Relaxed structures: K3Na2AuO2Te

Biaxial strain was applied to K3Na2AuO2Te in the (001) plane. Positive strain is tensile. The atoms and the rest of the lattice relaxed, so that the only stress is the imposed one.

K3Na2AuO2Te (P-4m2), relaxed in LDA (our DFT code):
{"group": "P-4m2", "cell": {"a": 4.999, "c": 8.949}, "sites": [["Au", "1d", 0, 0, 0.5], ["K", "1a", 0, 0, 0], ["K", "2g", 0, 0.5, 0.7339], ["Na", "2g", 0, 0.5, 0.245], ["O", "2e", 0, 0, 0.2797], ["Te", "1b", 0.5, 0.5, 0]]}

K3Na2AuO2Te (P-4m2), relaxed in r2SCAN+D4 (our DFT code):
{"group": "P-4m2", "cell": {"a": 5.108, "c": 9.147}, "sites": [["Au", "1d", 0, 0, 0.5], ["K", "1a", 0, 0, 0], ["K", "2g", 0, 0.5, 0.7319], ["Na", "2g", 0, 0.5, 0.245], ["O", "2e", 0, 0, 0.2814], ["Te", "1b", 0.5, 0.5, 0]]}

K3Na2AuO2Te (P-4m2), -2% biaxial strain in the (001) plane, relaxed in HSE06 (our DFT code):
{"group": "P-4m2", "cell": {"a": 5.032, "c": 9.318}, "sites": [["Au", "1d", 0, 0, 0.5], ["K", "1a", 0, 0, 0], ["K", "2g", 0, 0.5, 0.7352], ["Na", "2g", 0, 0.5, 0.2462], ["O", "2e", 0, 0, 0.2858], ["Te", "1b", 0.5, 0.5, 0]]}

K3Na2AuO2Te (P-4m2), -2% biaxial strain in the (001) plane, relaxed in PBEsol (VASP):
{"group": "P-4m2", "cell": {"a": 5.005, "c": 9.206}, "sites": [["Au", "1d", 0, 0, 0.5], ["K", "1a", 0, 0, 0], ["K", "2g", 0, 0.5, 0.7343], ["Na", "2g", 0, 0.5, 0.2482], ["O", "2e", 0, 0, 0.2833], ["Te", "1b", 0.5, 0.5, 0]]}

K3Na2AuO2Te (P-4m2), -2% biaxial strain in the (001) plane, relaxed in r2SCAN (our DFT code):
{"group": "P-4m2", "cell": {"a": 5.024, "c": 9.253}, "sites": [["Au", "1d", 0, 0, 0.5], ["K", "1a", 0, 0, 0], ["K", "2g", 0, 0.5, 0.7331], ["Na", "2g", 0, 0.5, 0.2473], ["O", "2e", 0, 0, 0.2836], ["Te", "1b", 0.5, 0.5, 0]]}

K3Na2AuO2Te (P-4m2), -2% biaxial strain in the (001) plane, relaxed in LDA (our DFT code):
{"group": "P-4m2", "cell": {"a": 4.899, "c": 9.029}, "sites": [["Au", "1d", 0, 0, 0.5], ["K", "1a", 0, 0, 0], ["K", "2g", 0, 0.5, 0.7353], ["Na", "2g", 0, 0.5, 0.2472], ["O", "2e", 0, 0, 0.2815], ["Te", "1b", 0.5, 0.5, 0]]}

K3Na2AuO2Te (P-4m2), -2% biaxial strain in the (001) plane, relaxed in r2SCAN+D4 (our DFT code):
{"group": "P-4m2", "cell": {"a": 5.006, "c": 9.231}, "sites": [["Au", "1d", 0, 0, 0.5], ["K", "1a", 0, 0, 0], ["K", "2g", 0, 0.5, 0.7331], ["Na", "2g", 0, 0.5, 0.2472], ["O", "2e", 0, 0, 0.2833], ["Te", "1b", 0.5, 0.5, 0]]}

K3Na2AuO2Te (P-4m2), -1% biaxial strain in the (001) plane, relaxed in HSE06 (our DFT code):
{"group": "P-4m2", "cell": {"a": 5.084, "c": 9.264}, "sites": [["Au", "1d", 0, 0, 0.5], ["K", "1a", 0, 0, 0], ["K", "2g", 0, 0.5, 0.7344], ["Na", "2g", 0, 0.5, 0.2448], ["O", "2e", 0, 0, 0.2846], ["Te", "1b", 0.5, 0.5, 0]]}

K3Na2AuO2Te (P-4m2), -1% biaxial strain in the (001) plane, relaxed in PBEsol (VASP):
{"group": "P-4m2", "cell": {"a": 5.056, "c": 9.16}, "sites": [["Au", "1d", 0, 0, 0.5], ["K", "1a", 0, 0, 0], ["K", "2g", 0, 0.5, 0.7335], ["Na", "2g", 0, 0.5, 0.247], ["O", "2e", 0, 0, 0.2823], ["Te", "1b", 0.5, 0.5, 0]]}

K3Na2AuO2Te (P-4m2), -1% biaxial strain in the (001) plane, relaxed in r2SCAN (our DFT code):
{"group": "P-4m2", "cell": {"a": 5.075, "c": 9.207}, "sites": [["Au", "1d", 0, 0, 0.5], ["K", "1a", 0, 0, 0], ["K", "2g", 0, 0.5, 0.7324], ["Na", "2g", 0, 0.5, 0.2461], ["O", "2e", 0, 0, 0.2826], ["Te", "1b", 0.5, 0.5, 0]]}

K3Na2AuO2Te (P-4m2), -1% biaxial strain in the (001) plane, relaxed in LDA (our DFT code):
{"group": "P-4m2", "cell": {"a": 4.949, "c": 8.986}, "sites": [["Au", "1d", 0, 0, 0.5], ["K", "1a", 0, 0, 0], ["K", "2g", 0, 0.5, 0.7345], ["Na", "2g", 0, 0.5, 0.246], ["O", "2e", 0, 0, 0.2806], ["Te", "1b", 0.5, 0.5, 0]]}

K3Na2AuO2Te (P-4m2), -1% biaxial strain in the (001) plane, relaxed in r2SCAN+D4 (our DFT code):
{"group": "P-4m2", "cell": {"a": 5.057, "c": 9.187}, "sites": [["Au", "1d", 0, 0, 0.5], ["K", "1a", 0, 0, 0], ["K", "2g", 0, 0.5, 0.7324], ["Na", "2g", 0, 0.5, 0.2461], ["O", "2e", 0, 0, 0.2823], ["Te", "1b", 0.5, 0.5, 0]]}

K3Na2AuO2Te (P-4m2), +1% biaxial strain in the (001) plane, relaxed in HSE06 (our DFT code):
{"group": "P-4m2", "cell": {"a": 5.186, "c": 9.174}, "sites": [["Au", "1d", 0, 0, 0.5], ["K", "1a", 0, 0, 0], ["K", "2g", 0, 0.5, 0.7335], ["Na", "2g", 0, 0.5, 0.2425], ["O", "2e", 0, 0, 0.2827], ["Te", "1b", 0.5, 0.5, 0]]}

K3Na2AuO2Te (P-4m2), +1% biaxial strain in the (001) plane, relaxed in PBEsol (VASP):
{"group": "P-4m2", "cell": {"a": 5.159, "c": 9.082}, "sites": [["Au", "1d", 0, 0, 0.5], ["K", "1a", 0, 0, 0], ["K", "2g", 0, 0.5, 0.7325], ["Na", "2g", 0, 0.5, 0.2449], ["O", "2e", 0, 0, 0.2806], ["Te", "1b", 0.5, 0.5, 0]]}

K3Na2AuO2Te (P-4m2), +1% biaxial strain in the (001) plane, relaxed in r2SCAN (our DFT code):
{"group": "P-4m2", "cell": {"a": 5.178, "c": 9.13}, "sites": [["Au", "1d", 0, 0, 0.5], ["K", "1a", 0, 0, 0], ["K", "2g", 0, 0.5, 0.7316], ["Na", "2g", 0, 0.5, 0.2441], ["O", "2e", 0, 0, 0.281], ["Te", "1b", 0.5, 0.5, 0]]}

K3Na2AuO2Te (P-4m2), +1% biaxial strain in the (001) plane, relaxed in LDA (our DFT code):
{"group": "P-4m2", "cell": {"a": 5.049, "c": 8.914}, "sites": [["Au", "1d", 0, 0, 0.5], ["K", "1a", 0, 0, 0], ["K", "2g", 0, 0.5, 0.7334], ["Na", "2g", 0, 0.5, 0.2439], ["O", "2e", 0, 0, 0.279], ["Te", "1b", 0.5, 0.5, 0]]}

K3Na2AuO2Te (P-4m2), +1% biaxial strain in the (001) plane, relaxed in r2SCAN+D4 (our DFT code):
{"group": "P-4m2", "cell": {"a": 5.159, "c": 9.111}, "sites": [["Au", "1d", 0, 0, 0.5], ["K", "1a", 0, 0, 0], ["K", "2g", 0, 0.5, 0.7315], ["Na", "2g", 0, 0.5, 0.2441], ["O", "2e", 0, 0, 0.2807], ["Te", "1b", 0.5, 0.5, 0]]}

K3Na2AuO2Te (P-4m2), +2% biaxial strain in the (001) plane, relaxed in HSE06 (our DFT code):
{"group": "P-4m2", "cell": {"a": 5.238, "c": 9.135}, "sites": [["Au", "1d", 0, 0, 0.5], ["K", "1a", 0, 0, 0], ["K", "2g", 0, 0.5, 0.7332], ["Na", "2g", 0, 0.5, 0.2415], ["O", "2e", 0, 0, 0.2818], ["Te", "1b", 0.5, 0.5, 0]]}

K3Na2AuO2Te (P-4m2), +2% biaxial strain in the (001) plane, relaxed in PBEsol (VASP):
{"group": "P-4m2", "cell": {"a": 5.21, "c": 9.049}, "sites": [["Au", "1d", 0, 0, 0.5], ["K", "1a", 0, 0, 0], ["K", "2g", 0, 0.5, 0.7322], ["Na", "2g", 0, 0.5, 0.244], ["O", "2e", 0, 0, 0.2799], ["Te", "1b", 0.5, 0.5, 0]]}

K3Na2AuO2Te (P-4m2), +2% biaxial strain in the (001) plane, relaxed in r2SCAN (our DFT code):
{"group": "P-4m2", "cell": {"a": 5.229, "c": 9.097}, "sites": [["Au", "1d", 0, 0, 0.5], ["K", "1a", 0, 0, 0], ["K", "2g", 0, 0.5, 0.7313], ["Na", "2g", 0, 0.5, 0.2432], ["O", "2e", 0, 0, 0.2802], ["Te", "1b", 0.5, 0.5, 0]]}

K3Na2AuO2Te (P-4m2), +2% biaxial strain in the (001) plane, relaxed in LDA (our DFT code):
{"group": "P-4m2", "cell": {"a": 5.099, "c": 8.883}, "sites": [["Au", "1d", 0, 0, 0.5], ["K", "1a", 0, 0, 0], ["K", "2g", 0, 0.5, 0.7331], ["Na", "2g", 0, 0.5, 0.243], ["O", "2e", 0, 0, 0.2783], ["Te", "1b", 0.5, 0.5, 0]]}

K3Na2AuO2Te (P-4m2), +2% biaxial strain in the (001) plane, relaxed in r2SCAN+D4 (our DFT code):
{"group": "P-4m2", "cell": {"a": 5.21, "c": 9.079}, "sites": [["Au", "1d", 0, 0, 0.5], ["K", "1a", 0, 0, 0], ["K", "2g", 0, 0.5, 0.7313], ["Na", "2g", 0, 0.5, 0.2432], ["O", "2e", 0, 0, 0.28], ["Te", "1b", 0.5, 0.5, 0]]}

K3Na2AuO2Te (P-4m2), +2% biaxial strain in the (001) plane, other dimensions held, relaxed in HSE06 (our DFT code):
{"group": "P-4m2", "cell": {"a": 5.238, "c": 9.217}, "sites": [["Au", "1d", 0, 0, 0.5], ["K", "1a", 0, 0, 0], ["K", "2g", 0, 0.5, 0.7333], ["Na", "2g", 0, 0.5, 0.2424], ["O", "2e", 0, 0, 0.2833], ["Te", "1b", 0.5, 0.5, 0]]}

K3Na2AuO2Te (P-4m2), +2% biaxial strain in the (001) plane, other dimensions held, relaxed in PBEsol (VASP):
{"group": "P-4m2", "cell": {"a": 5.21, "c": 9.119}, "sites": [["Au", "1d", 0, 0, 0.5], ["K", "1a", 0, 0, 0], ["K", "2g", 0, 0.5, 0.7324], ["Na", "2g", 0, 0.5, 0.2447], ["O", "2e", 0, 0, 0.2812], ["Te", "1b", 0.5, 0.5, 0]]}

K3Na2AuO2Te (P-4m2), +2% biaxial strain in the (001) plane, other dimensions held, relaxed in r2SCAN (our DFT code):
{"group": "P-4m2", "cell": {"a": 5.229, "c": 9.167}, "sites": [["Au", "1d", 0, 0, 0.5], ["K", "1a", 0, 0, 0], ["K", "2g", 0, 0.5, 0.7314], ["Na", "2g", 0, 0.5, 0.2439], ["O", "2e", 0, 0, 0.2815], ["Te", "1b", 0.5, 0.5, 0]]}

K3Na2AuO2Te (P-4m2), +2% biaxial strain in the (001) plane, other dimensions held, relaxed in LDA (our DFT code):
{"group": "P-4m2", "cell": {"a": 5.099, "c": 8.948}, "sites": [["Au", "1d", 0, 0, 0.5], ["K", "1a", 0, 0, 0], ["K", "2g", 0, 0.5, 0.7333], ["Na", "2g", 0, 0.5, 0.2437], ["O", "2e", 0, 0, 0.2794], ["Te", "1b", 0.5, 0.5, 0]]}

K3Na2AuO2Te (P-4m2), +2% biaxial strain in the (001) plane, other dimensions held, relaxed in r2SCAN+D4 (our DFT code):
{"group": "P-4m2", "cell": {"a": 5.21, "c": 9.147}, "sites": [["Au", "1d", 0, 0, 0.5], ["K", "1a", 0, 0, 0], ["K", "2g", 0, 0.5, 0.7314], ["Na", "2g", 0, 0.5, 0.2439], ["O", "2e", 0, 0, 0.2811], ["Te", "1b", 0.5, 0.5, 0]]}
